Monoclinic Cd2BN2Cl from first principles

Cd2BN2Cl was modelled from Mg2BN2Br (C2/c) by replacing Br by Cl, then replacing Mg by Cd.

Structure relaxed by r2SCAN in our DFT code. Relaxed separately: the hybrid HSE06 (VASP), PBEsol (our DFT code) and the machine-learned potential PET-MAD-S 1.6.

Computing times, on virtual CPUs of a shared AMD EPYC server
Method | k-points | One run
r2SCAN (our DFT code) | 5×5×4 | 71 s on 1 CPU
PBEsol (our DFT code) | 5×5×4 | 32 s on 1 CPU
r2SCAN (our DFT code, second run) | 5×5×4 | 36 s on 1 CPU
r2SCAN-L (VASP) | 5×5×4 | not given
HSE06 (VASP) | 3×3×3 | not given
PBEsol0 (our DFT code) | 3×3×3 | 71 s on 1 CPU
PET-MAD-S 1.6 | n/a | under 1 s on 1 CPU
One run is the wall time to compute the 12-atom cell from scratch, at fixed geometry with those k-points, plus any analysis of its bands, orbitals and charges, which differs between methods. Semilocal runs correct the energies, forces and stresses of HSE06 (VASP) and PBEsol0 (our DFT code) for a coarse k-mesh, and a single run's time leaves them out.

The HSE06 k-mesh is coarse, which can put its gap about 0.05 eV off.

data_Cd2BN2Cl
_symmetry_space_group_name_H-M 'C2/c'
_symmetry_Int_Tables_number 15
_cell_length_a 9.442
_cell_length_b 7.006
_cell_length_c 6.845
_cell_angle_alpha 90
_cell_angle_beta 112.71
_cell_angle_gamma 90
loop_
_atom_site_label
_atom_site_fract_x
_atom_site_fract_y
_atom_site_fract_z
B1 0 0.1063 0.75
N1 0.3467 0.39 0.1777
Cd1 0.2564 0.1022 0.1898
Cl1 0 0.3713 0.25

Cd has 1 Cl at 2.71 and 3 N at 2.16 to 2.32 Å.

Property | r2SCAN | HSE06 | PBEsol | PET-MAD-S 1.6
Band gap (eV) | 1.79 | 2.61 | 1.44 | n/a
Formation energy (eV/atom) | −0.563 | −0.459 | −0.411 | −0.595
Volume per atom (Å³) | 17.40 | 17.92 | 17.25 | 17.56
Bulk modulus (GPa) | n/a | n/a | 60 | 63
Harmonic-mean electron mass (m_e) | 0.408 | n/a | 0.400 | n/a
Harmonic-mean hole mass (m_e) | 0.99 | n/a | 0.98 | n/a
Long-wavelength refractive index | 2.01 | n/a | 2.09 | n/a
Shear modulus (GPa) | n/a | n/a | 16 | 17
Debye temperature from elasticity (K) | n/a | n/a | 236 | 245

In r2SCAN the gap is indirect; the valence edge is mainly N p; the conduction edge is mainly Cd s and N s. The hybrid PBEsol0 in our DFT code disagrees on the band gap, giving 3.29 eV.

At 0 K, r2SCAN finds no imaginary vibration at the zone centre.